Y2CoAgO6 (R-3)

This crystal was modelled from La2CoCuO6 (R-3) by replacing La by Y, then replacing Cu by Ag.

We optimised the atoms and lattice with plane-wave r2SCAN in VASP, keeping the symmetry. For comparison we relaxed it with PBEsol (Quantum ESPRESSO) and the machine-learned potential PET-OMat-S.

Computing times, on virtual CPUs of a shared Intel Xeon server
Method | k-points | One run
r2SCAN (VASP) | 6×6×6 | not given
r2SCAN (GPAW) | 6×6×6 | 11 min on 8 CPUs
PBEsol (Quantum ESPRESSO) | 6×6×6 | not given
HSE06 (VASP) | 3×3×3 | not given
G0W0@r2SCAN (VASP) | 4×4×4 | not given
PET-OMat-S | n/a | under 1 s on 1 CPU
One run is the wall time to compute the 10-atom cell from scratch, at fixed geometry with those k-points, plus any analysis of its bands, orbitals and charges, which differs between methods.

A machine-learned potential finds that this structure, once disturbed, distorts and gains at least 49 meV per atom. In a related crystal, the band gap still moved on a denser k-mesh. The spins were started parallel, and another order may lie lower.

The crystal is trigonal (R-3). Its primitive cell in extended XYZ format, in Å:
10
Lattice="2.8125 1.6238 4.2701 -2.8125 1.6238 4.2701 0 -3.2476 4.2701" pbc="T T T"
O -0.924 -1.234 7.496
O 0.924 1.234 5.314
O 1.531 -0.183 7.496
O -1.531 0.183 5.314
O -0.607 1.417 7.496
O 0.607 -1.417 5.314
Co 0 0 6.405
Ag 0 0 0
Y 0 0 3.439
Y 0 0 9.371

Property | Method and value
Band gap (eV) | r2SCAN gives 0.20, PBEsol gives 0.00
Formation energy (eV/atom) | r2SCAN gives −2.251, PBEsol gives −2.066
Spin moment per atom (μB) | r2SCAN gives 0.20, PBEsol gives 0.20
Volume per atom (Å³) | r2SCAN gives 11.70, PBEsol gives 11.60, PET-OMat-S gives 12.11

The r2SCAN gap is so narrow that the bands may be crossed or inverted. The hybrid HSE06 in the program VASP disagrees on the band gap, giving 1.62 eV. evGW@r2SCAN in the program VASP has no result, as it needs a gap in the underlying bands, and they have none.

At 0 K, PET-OMat-S finds no imaginary vibration in a supercell of 80 atoms.